Relaxed structures: Ta2WTiSi4

One point defect at a time was put into Ta2WTiSi4: Ta-on-Ti antisite; Ta vacancy (next to 6 Si, 2 Ta and 4 W). The perfect cell has 32 atoms. Its lattice was held, and the atoms relaxed.

Ta2WTiSi4 (Pmm2), relaxed in r2SCAN (VASP):
{"group": "Pmm2", "cell": {"a": 3.011, "b": 7.881, "c": 5.171}, "sites": [["Si", "2g", 0, 0.2567, 0.6218], ["Si", "2h", 0.5, 0.2509, 0.145], ["Ta", "1a", 0, 0, 0.9652], ["Ta", "1b", 0, 0.5, 0.9666], ["Ti", "1c", 0.5, 0, 0.471], ["W", "1d", 0.5, 0.5, 0.4696]]}

Ta2WTiSi4 (Pmm2), relaxed in PBEsol (GPAW):
{"group": "Pmm2", "cell": {"a": 2.985, "b": 7.925, "c": 5.12}, "sites": [["Si", "2g", 0, 0.2554, 0.6225], ["Si", "2h", 0.5, 0.2506, 0.1443], ["Ta", "1a", 0, 0, 0.9651], ["Ta", "1b", 0, 0.5, 0.9669], ["Ti", "1c", 0.5, 0, 0.4707], ["W", "1d", 0.5, 0.5, 0.4696]]}

A neutral Ta-on-Ti antisite in Ta2WTiSi4 (Pmm2), 32-atom cell, relaxed in r2SCAN (VASP):
{"group": "Amm2", "cell": {"a": 7.881, "b": 12.046, "c": 10.342}, "sites": [["Si", "4c", 0.2513, 0, 0.0566], ["Si", "4c", 0.2514, 0, 0.5503], ["Si", "8f", 0.2514, 0.248, 0.5528], ["Si", "8f", 0.2569, 0.1251, 0.3132], ["Si", "8f", 0.2575, 0.126, 0.8135], ["Ta", "2a", 0, 0, 0.8909], ["Ta", "4d", 0, 0.1244, 0.6413], ["Ta", "4d", 0, 0.1265, 0.143], ["Ta", "4e", 0.5, 0.1239, 0.6422], ["Ta", "4e", 0.5, 0.1263, 0.1412], ["Ti", "2a", 0, 0, 0.3888], ["Ti", "4d", 0, 0.2489, 0.3899], ["W", "2b", 0.5, 0, 0.3888], ["W", "2b", 0.5, 0, 0.8916], ["W", "4e", 0.5, 0.2497, 0.3905]]}

A neutral Ta-on-Ti antisite in Ta2WTiSi4 (Pmm2), 32-atom cell, relaxed in PBEsol (GPAW):
{"group": "Amm2", "cell": {"a": 7.925, "b": 11.941, "c": 10.24}, "sites": [["Si", "4c", 0.2511, 0, 0.5512], ["Si", "4c", 0.2513, 0, 0.0563], ["Si", "8f", 0.2511, 0.2486, 0.5531], ["Si", "8f", 0.2557, 0.125, 0.3132], ["Si", "8f", 0.2564, 0.1259, 0.8131], ["Ta", "2a", 0, 0, 0.8906], ["Ta", "4d", 0, 0.1247, 0.6412], ["Ta", "4d", 0, 0.1261, 0.1431], ["Ta", "4e", 0.5, 0.1242, 0.6418], ["Ta", "4e", 0.5, 0.126, 0.1411], ["Ti", "2a", 0, 0, 0.3892], ["Ti", "4d", 0, 0.2491, 0.3899], ["W", "2b", 0.5, 0, 0.3892], ["W", "2b", 0.5, 0, 0.8911], ["W", "4e", 0.5, 0.2497, 0.3904]]}

A neutral Ta vacancy (next to 6 Si, 2 Ta and 4 W) in Ta2WTiSi4 (Pmm2), 32-atom cell, relaxed in r2SCAN (VASP):
{"group": "Amm2", "cell": {"a": 7.881, "b": 12.046, "c": 10.342}, "sites": [["Si", "4c", 0.2576, 0, 0.6922], ["Si", "4c", 0.2728, 0, 0.1619], ["Si", "8f", 0.2512, 0.1288, 0.4305], ["Si", "8f", 0.2567, 0.2465, 0.1924], ["Si", "8f", 0.258, 0.1149, 0.9321], ["Ta", "2a", 0, 0, 0.0182], ["Ta", "2a", 0, 0, 0.5173], ["Ta", "2b", 0.5, 0, 0.5145], ["Ta", "4d", 0, 0.2471, 0.0174], ["Ta", "4e", 0.5, 0.2416, 0.0167], ["Ti", "4d", 0, 0.1214, 0.2645], ["Ti", "4d", 0, 0.1265, 0.7659], ["W", "4e", 0.5, 0.1218, 0.2667], ["W", "4e", 0.5, 0.1256, 0.7655]]}

A neutral Ta vacancy (next to 6 Si, 2 Ta and 4 W) in Ta2WTiSi4 (Pmm2), 32-atom cell, relaxed in PBEsol (GPAW):
{"group": "Amm2", "cell": {"a": 7.925, "b": 11.941, "c": 10.24}, "sites": [["Si", "4c", 0.2561, 0, 0.6918], ["Si", "4c", 0.2703, 0, 0.1647], ["Si", "8f", 0.2509, 0.1276, 0.4299], ["Si", "8f", 0.2555, 0.247, 0.1912], ["Si", "8f", 0.2576, 0.1153, 0.9327], ["Ta", "2a", 0, 0, 0.018], ["Ta", "2a", 0, 0, 0.518], ["Ta", "2b", 0.5, 0, 0.5152], ["Ta", "4d", 0, 0.2479, 0.0168], ["Ta", "4e", 0.5, 0.2426, 0.0164], ["Ti", "4d", 0, 0.1217, 0.2644], ["Ti", "4d", 0, 0.1267, 0.7659], ["W", "4e", 0.5, 0.1223, 0.2666], ["W", "4e", 0.5, 0.1254, 0.7659]]}
